Relaxed structures: IrO2

Films of IrO2 with (100) faces were cut to different thicknesses. Each has the bulk's composition, and bare surfaces. The in-plane lattice was held at the bulk's, and all atoms relaxed.

The (100) surface of IrO2 (P42/mnm), 11.2 Å film, relaxed in PBEsol (GPAW):
15
Lattice="4.4671 0 0 0 3.1508 0 0 0 23.684" pbc="T T F"
O 2.875 0 6.412
Ir 2.244 1.575 7.34
O 1.284 0 8.138
O 3.522 1.575 8.832
Ir 0.004 0 9.592
O 0.9 1.575 10.42
O 3.124 0 11.022
Ir 2.234 1.575 11.842
O 1.343 0 12.662
O 3.567 1.575 13.264
Ir 4.463 0 14.092
O 0.945 1.575 14.852
O 3.184 0 15.546
Ir 2.223 1.575 16.344
O 1.592 0 17.272
